Relaxed structures: AgInS2

The amount of Na in AgInS2 was varied, by putting it in place of one Ag atom in cells of 40 and 16 atoms. In each cell the atoms and the lattice relaxed.

Na substituting for Ag in AgInS2 (I-42d), 10% Na, relaxed in HSE06 (our DFT code):
{"group": "I-4", "cell": {"a": 13.295, "c": 11.32}, "sites": [["Ag", "2d", 0, 0.5, 0.75], ["Ag", "8g", 0.101, 0.2003, 0.249], ["Ag", "8g", 0.1021, 0.7011, 0.9989], ["In", "2a", 0, 0, 0], ["In", "2c", 0, 0.5, 0.25], ["In", "8g", 0.0996, 0.697, 0.4986], ["In", "8g", 0.1014, 0.2015, 0.7511], ["Na", "2b", 0, 0, 0.5], ["S", "8g", 0.0429, 0.8532, 0.8746], ["S", "8g", 0.0471, 0.3441, 0.6251], ["S", "8g", 0.0502, 0.3557, 0.1246], ["S", "8g", 0.0583, 0.8408, 0.37], ["S", "8g", 0.244, 0.2552, 0.8762]]}

Na substituting for Ag in AgInS2 (I-42d), 10% Na, relaxed in PBEsol (our DFT code):
{"group": "I-4", "cell": {"a": 13.051, "c": 11.31}, "sites": [["Ag", "2d", 0, 0.5, 0.75], ["Ag", "8g", 0.1023, 0.2004, 0.2479], ["Ag", "8g", 0.1028, 0.7012, 0.999], ["In", "2a", 0, 0, 0], ["In", "2c", 0, 0.5, 0.25], ["In", "8g", 0.0994, 0.6961, 0.4983], ["In", "8g", 0.1016, 0.202, 0.7516], ["Na", "2b", 0, 0, 0.5], ["S", "8g", 0.0469, 0.8508, 0.8749], ["S", "8g", 0.0473, 0.3513, 0.1245], ["S", "8g", 0.0494, 0.3485, 0.6253], ["S", "8g", 0.0547, 0.8403, 0.3675], ["S", "8g", 0.2462, 0.7482, 0.6234]]}

Na substituting for Ag in AgInS2 (I-42d), 10% Na, relaxed in r2SCAN (our DFT code):
{"group": "I-4", "cell": {"a": 13.259, "c": 11.293}, "sites": [["Ag", "2d", 0, 0.5, 0.75], ["Ag", "8g", 0.1017, 0.2007, 0.2481], ["Ag", "8g", 0.1025, 0.7013, 0.9987], ["In", "2a", 0, 0, 0], ["In", "2c", 0, 0.5, 0.25], ["In", "8g", 0.0994, 0.6968, 0.4985], ["In", "8g", 0.1015, 0.2015, 0.7512], ["Na", "2b", 0, 0, 0.5], ["S", "8g", 0.0441, 0.8525, 0.8747], ["S", "8g", 0.0479, 0.3454, 0.6253], ["S", "8g", 0.0492, 0.3545, 0.1243], ["S", "8g", 0.0569, 0.8409, 0.3693], ["S", "8g", 0.2453, 0.7453, 0.6237]]}

Na substituting for Ag in AgInS2 (I-42d), 10% Na, relaxed in r2SCAN+rVV10 (our DFT code):
{"group": "I-4", "cell": {"a": 13.196, "c": 11.225}, "sites": [["Ag", "2d", 0, 0.5, 0.75], ["Ag", "8g", 0.1018, 0.2007, 0.2479], ["Ag", "8g", 0.1028, 0.7015, 0.9987], ["In", "2a", 0, 0, 0], ["In", "2c", 0, 0.5, 0.25], ["In", "8g", 0.0993, 0.6967, 0.4985], ["In", "8g", 0.1015, 0.2015, 0.7511], ["Na", "2b", 0, 0, 0.5], ["S", "8g", 0.0446, 0.8522, 0.8747], ["S", "8g", 0.0482, 0.3461, 0.6253], ["S", "8g", 0.0488, 0.3539, 0.1243], ["S", "8g", 0.0562, 0.8413, 0.3695], ["S", "8g", 0.2454, 0.7458, 0.6237]]}

Na substituting for Ag in AgInS2 (I-42d), 10% Na, relaxed in WC (SIESTA):
{"group": "I-4", "cell": {"a": 13.147, "c": 11.37}, "sites": [["Ag", "2d", 0, 0.5, 0.75], ["Ag", "8g", 0.1022, 0.2007, 0.2474], ["Ag", "8g", 0.1032, 0.7017, 0.9986], ["In", "2a", 0, 0, 0], ["In", "2c", 0, 0.5, 0.25], ["In", "8g", 0.0991, 0.6958, 0.4982], ["In", "8g", 0.1019, 0.202, 0.7515], ["Na", "2b", 0, 0, 0.5], ["S", "8g", 0.0467, 0.351, 0.1242], ["S", "8g", 0.047, 0.8509, 0.8746], ["S", "8g", 0.0498, 0.3489, 0.6253], ["S", "8g", 0.0542, 0.8408, 0.368], ["S", "8g", 0.2461, 0.7486, 0.6233]]}

Na substituting for Ag in AgInS2 (I-42d), 25% Na, relaxed in HSE06 (our DFT code):
16
Lattice="2.9963 -2.9973 -5.6268 2.9963 -2.9973 5.6268 -5.9986 -6.0005 0" pbc="T T T"
Ag -3.001 -5.999 -2.814
In -0.001 -2.999 -2.8
S -1.48 -7.586 -1.418
S 1.475 -4.34 -1.35
In -2.978 -8.957 0
Ag 0.027 -6.012 0
Ag 5.962 -5.98 0
In -3.023 -3.041 0
S 1.608 -7.505 1.413
S -4.367 -7.441 1.358
S -1.635 -4.557 1.358
S 4.381 -4.487 1.413
In -3.001 -5.999 2.803
Na -0.001 -2.999 2.806
S -1.525 -7.41 4.209
S 1.518 -4.655 4.277

Na substituting for Ag in AgInS2 (I-42d), 25% Na, relaxed in PBEsol (our DFT code):
16
Lattice="2.9432 -2.9462 -5.6211 2.9432 -2.9462 5.6211 -5.8976 -5.9037 0" pbc="T T T"
Ag -2.952 -5.901 -2.802
In -0.003 -2.949 -2.793
S -1.447 -7.392 -1.422
S 1.441 -4.305 -1.324
In -2.918 -8.794 0.001
Ag 0.05 -5.93 -0.003
Ag 5.831 -5.86 -0.003
In -2.985 -3.008 0.001
S -4.342 -7.288 1.328
S -1.561 -4.514 1.328
S 1.518 -7.39 1.423
S 4.363 -4.401 1.423
In -2.952 -5.901 2.797
Na -0.003 -2.949 2.79
S -1.513 -7.356 4.2
S 1.497 -4.539 4.297

Na substituting for Ag in AgInS2 (I-42d), 25% Na, relaxed in r2SCAN (our DFT code):
16
Lattice="2.9897 -2.9904 -5.6073 2.9897 -2.9904 5.6073 -5.9875 -5.989 0" pbc="T T T"
Ag -2.996 -5.987 -2.801
In -0.002 -2.992 -2.789
S -1.476 -7.548 -1.415
S 1.472 -4.346 -1.341
In -2.971 -8.935 0
Ag 0.034 -6.007 -0.001
Ag 5.941 -5.959 -0.001
In -3.021 -3.039 0
S -4.377 -7.419 1.346
S -1.615 -4.555 1.346
S 1.585 -7.493 1.413
S 4.39 -4.473 1.413
In -2.996 -5.987 2.792
Na -0.002 -2.992 2.791
S -1.526 -7.416 4.193
S 1.514 -4.629 4.267

Na substituting for Ag in AgInS2 (I-42d), 25% Na, relaxed in r2SCAN+rVV10 (our DFT code):
16
Lattice="2.9764 -2.9777 -5.5665 2.9764 -2.9777 5.5665 -5.9621 -5.9647 0" pbc="T T T"
Ag -2.983 -5.962 -2.777
In -0.002 -2.98 -2.77
S -1.467 -7.505 -1.403
S 1.471 -4.335 -1.334
In -2.957 -8.894 0
Ag 0.042 -5.98 -0.002
Ag 5.906 -5.935 -0.002
In -3.01 -3.031 0
S -4.37 -7.387 1.336
S -1.597 -4.538 1.336
S 1.569 -7.465 1.405
S 4.379 -4.451 1.405
In -2.983 -5.962 2.774
Na -0.002 -2.98 2.767
S -1.523 -7.397 4.164
S 1.501 -4.603 4.233

Na substituting for Ag in AgInS2 (I-42d), 25% Na, relaxed in WC (SIESTA):
16
Lattice="2.9671 -2.9685 -5.6448 2.9671 -2.9685 5.6448 -5.9447 -5.9476 0" pbc="T T T"
Ag -2.975 -5.945 -2.82
In -0.003 -2.971 -2.802
S -1.457 -7.439 -1.43
S 1.459 -4.343 -1.333
In -2.942 -8.853 0
Ag 0.049 -5.974 -0.002
Ag 5.88 -5.905 -0.002
In -3.008 -3.037 0
S -4.387 -7.347 1.34
S -1.563 -4.543 1.34
S 1.53 -7.446 1.428
S 4.399 -4.433 1.428
In -2.975 -5.945 2.807
Na -0.003 -2.971 2.807
S -1.526 -7.419 4.215
S 1.503 -4.568 4.312
